Relaxed structures: Hf4GeSi

Films of Hf4GeSi with (101) faces were cut to different thicknesses. Each has the bulk's composition, and bare surfaces. The in-plane lattice was held at the bulk's, and all atoms relaxed.

The (101) surface of Hf4GeSi (P4/mcc), 4.1 Å film, relaxed in r2SCAN:
12
Lattice="6.5792 0 0 0 8.4045 0 0 0 15.8206" pbc="T T F"
Ge 6.575 2.433 6.497
Hf 4.306 0.869 6.614
Hf 0.95 5.088 6.707
Si 3.294 6.686 6.889
Hf 1.052 8.297 7.383
Hf 4.434 4.071 7.582
Hf 2.145 2.451 8.238
Hf 5.527 6.63 8.438
Si 3.285 8.24 8.931
Hf 5.629 1.434 9.113
Hf 2.274 5.653 9.206
Ge 0.004 4.089 9.323

The (101) surface of Hf4GeSi (P4/mcc), 4.1 Å film, relaxed in PBEsol:
12
Lattice="6.5308 0 0 0 8.3473 0 0 0 15.8206" pbc="T T F"
Hf 4.274 0.85 6.631
Ge 0.009 2.44 6.585
Hf 0.975 5.051 6.708
Si 3.268 6.637 6.867
Hf 1.048 8.24 7.397
Hf 4.356 4.07 7.523
Hf 2.175 2.407 8.297
Hf 5.483 6.585 8.424
Si 3.263 8.188 8.953
Hf 5.556 1.426 9.113
Ge 6.522 4.037 9.236
Hf 2.257 5.627 9.19

The (101) surface of Hf4GeSi (P4/mcc), 6.1 Å film, relaxed in r2SCAN:
18
Lattice="6.5792 0 0 0 8.4045 0 0 0 17.8542" pbc="T T F"
Hf 1.133 5.01 6.648
Hf 4.252 0.856 6.659
Ge 6.553 2.414 6.672
Si 3.274 6.632 6.847
Hf 4.327 4.121 7.322
Hf 1.073 8.259 7.369
Hf 2.254 2.43 8.492
Hf 5.522 6.691 8.578
Ge 6.565 4.076 8.927
Si 3.272 8.278 8.927
Hf 5.522 1.461 9.276
Hf 2.254 5.722 9.362
Hf 4.327 4.031 10.533
Hf 1.073 8.298 10.486
Si 3.274 1.52 11.008
Hf 1.133 3.143 11.206
Ge 6.553 5.738 11.182
Hf 4.252 7.296 11.195

The (101) surface of Hf4GeSi (P4/mcc), 6.1 Å film, relaxed in PBEsol:
18
Lattice="6.5308 0 0 0 8.3473 0 0 0 17.8542" pbc="T T F"
Hf 4.244 0.862 6.676
Ge 6.518 2.414 6.697
Hf 1.086 5.035 6.672
Si 3.258 6.606 6.863
Hf 4.286 4.092 7.343
Hf 1.059 8.214 7.374
Hf 2.235 2.412 8.51
Hf 5.485 6.63 8.567
Ge 6.52 4.048 8.927
Si 3.257 8.222 8.927
Hf 5.485 1.467 9.288
Hf 2.235 5.685 9.344
Hf 4.286 4.005 10.512
Hf 1.059 8.23 10.48
Si 3.258 1.491 10.992
Hf 1.086 3.062 11.182
Ge 6.518 5.683 11.157
Hf 4.244 7.235 11.178

The (101) surface of Hf4GeSi (P4/mcc), 8.1 Å film, relaxed in r2SCAN:
24
Lattice="6.5792 0 0 0 8.4045 0 0 0 19.8879" pbc="T T F"
Ge 6.551 2.383 6.638
Hf 1.013 5.048 6.634
Hf 4.246 0.824 6.652
Si 3.251 6.628 6.794
Hf 4.31 4.114 7.34
Hf 1.057 8.289 7.367
Hf 2.266 2.409 8.482
Hf 5.524 6.637 8.468
Ge 6.574 4.028 8.944
Si 3.282 8.256 8.966
Hf 5.521 1.442 9.269
Hf 2.255 5.678 9.271
Hf 4.324 4.105 10.616
Hf 1.059 8.341 10.618
Si 3.297 1.527 10.922
Ge 0.005 5.755 10.944
Hf 1.055 3.146 11.42
Hf 4.313 7.374 11.406
Hf 5.522 1.494 12.521
Hf 2.269 5.669 12.548
Si 3.328 3.155 13.094
Hf 2.333 0.555 13.236
Ge 0.029 7.4 13.25
Hf 5.566 4.734 13.254

The (101) surface of Hf4GeSi (P4/mcc), 8.1 Å film, relaxed in PBEsol:
24
Lattice="6.5308 0 0 0 8.3473 0 0 0 19.8879" pbc="T T F"
Hf 4.211 0.845 6.675
Ge 6.51 2.398 6.681
Hf 0.996 5.055 6.656
Si 3.232 6.608 6.831
Hf 4.264 4.099 7.356
Hf 1.036 8.244 7.382
Hf 2.253 2.386 8.497
Hf 5.489 6.585 8.485
Ge 6.524 3.992 8.94
Si 3.257 8.19 8.965
Hf 5.478 1.428 9.274
Hf 2.236 5.634 9.277
Hf 4.295 4.083 10.611
Hf 1.053 8.289 10.614
Si 3.274 1.526 10.923
Ge 0.007 5.725 10.947
Hf 1.042 3.131 11.403
Hf 4.277 7.33 11.391
Hf 5.495 1.473 12.505
Hf 2.267 5.617 12.532
Si 3.299 3.108 13.057
Hf 2.32 0.524 13.213
Hf 5.534 4.662 13.232
Ge 0.021 7.319 13.207

The (101) surface of Hf4GeSi (P4/mcc), 10.2 Å film, relaxed in r2SCAN:
30
Lattice="6.5792 0 0 0 8.4045 0 0 0 21.9215" pbc="T T F"
Hf 1.045 5.075 6.627
Hf 4.265 0.847 6.652
Ge 6.572 2.411 6.655
Si 3.277 6.646 6.808
Hf 4.316 4.109 7.329
Hf 1.072 8.284 7.365
Hf 2.283 2.42 8.497
Hf 5.543 6.66 8.487
Ge 6.572 4.015 8.908
Si 3.287 8.243 8.94
Hf 5.526 1.437 9.265
Hf 2.264 5.674 9.267
Hf 4.316 4.067 10.586
Hf 1.063 8.301 10.568
Si 3.291 1.504 10.961
Ge 6.569 5.707 10.961
Hf 4.316 7.347 11.335
Hf 1.063 3.112 11.353
Hf 5.526 1.572 12.657
Hf 2.264 5.74 12.655
Si 3.287 3.17 12.981
Ge 6.572 7.398 13.013
Hf 2.283 0.589 13.425
Hf 5.543 4.754 13.435
Hf 1.072 3.129 14.557
Hf 4.316 7.304 14.593
Si 3.277 4.768 15.113
Ge 6.572 0.598 15.267
Hf 4.265 2.162 15.269
Hf 1.045 6.338 15.294

The (101) surface of Hf4GeSi (P4/mcc), 10.2 Å film, relaxed in PBEsol:
30
Lattice="6.5308 0 0 0 8.3473 0 0 0 21.9215" pbc="T T F"
Hf 4.234 0.852 6.68
Ge 0.002 2.4 6.691
Hf 1.027 5.06 6.657
Si 3.258 6.606 6.843
Hf 4.277 4.08 7.35
Hf 1.055 8.227 7.382
Hf 2.267 2.391 8.517
Hf 5.505 6.599 8.505
Ge 6.525 3.978 8.921
Si 3.264 8.176 8.952
Hf 5.487 1.422 9.276
Hf 2.247 5.627 9.277
Hf 4.287 4.038 10.585
Hf 1.057 8.243 10.571
Si 3.269 1.494 10.961
Ge 6.521 5.668 10.961
Hf 4.287 7.298 11.336
Hf 1.057 3.093 11.35
Hf 5.487 1.567 12.646
Hf 2.247 5.708 12.644
Si 3.264 3.16 12.97
Ge 6.525 7.358 13
Hf 2.267 0.597 13.405
Hf 5.505 4.737 13.416
Hf 1.055 3.108 14.539
Hf 4.277 7.256 14.572
Si 3.258 4.73 15.079
Ge 0.002 0.588 15.231
Hf 4.234 2.136 15.242
Hf 1.027 6.276 15.265
